Cd3ZnS3Te (Cm)

The starting structure is that of CdS (P6_3mc), with 1/4 of the S replaced by Te and 1/4 of the Cd replaced by Zn in one ordered arrangement.

HSE06: hybrid DFT (our DFT code), gave the structure
r2SCAN: meta-GGA DFT (our DFT code), relaxed for itself
r2SCAN+SOC: meta-GGA DFT (our DFT code), at the HSE06 geometry

Computing times, on virtual CPUs of a shared AMD EPYC server
Method | k-points | One run
HSE06 (our DFT code) | 6×4×6 | 96 s on 4 CPUs
r2SCAN (our DFT code) | 6×4×6 | 98 s on 1 CPU
r2SCAN+SOC (our DFT code) | 6×4×6 | 2 min on 4 CPUs
HISS (our DFT code) | 4×2×4 | 1.9 min on 1 CPU
One run is the wall time to compute the 8-atom cell from scratch, at fixed geometry with those k-points, plus any analysis of its bands, orbitals and charges, which differs between methods. Semilocal runs correct the energies, forces and stresses of HISS (our DFT code) for a coarse k-mesh, and a single run's time leaves them out.

The formation energy's elemental references include the S8 molecule.

Method | Band gap (eV) | Formation energy (eV/atom) | Volume per atom (Å³) | Harmonic-mean electron mass (m_e)
HSE06 | 1.19 | −0.716 | 26.28 | n/a
r2SCAN | 0.72 | −0.731 | 26.09 | 0.143
r2SCAN+SOC | 0.66 | n/a | n/a | n/a

In HSE06 the gap is direct. Local-orbital LDA in the program SIESTA disagrees on the band gap, giving 0.22 eV. PBEsol in our DFT code disagrees on the band gap, giving 0.23 eV.

At 0 K, PBEsol in our DFT code finds no imaginary vibration at the zone centre.

The crystal is monoclinic (Cm). Its primitive cell in POSCAR format:
Cd3ZnS3Te
1.0
0 4.1839 0
3.3999 0 -6.4078
-7.8102 -2.092 -0.0616
S Zn Cd Te
3 1 3 1
Direct
0.0553 0.7085 0.1106
0.5604 0.2416 0.1207
0.3132 0.6453 0.6265
0.013 0.3463 0.026
0.2377 0.8856 0.4754
0.745 0.4279 0.4901
0.4987 0.8362 0.9974
0.8227 0.1546 0.6453

Zn has 3 S at 2.40 to 2.45 and 1 Te at 2.64 Å.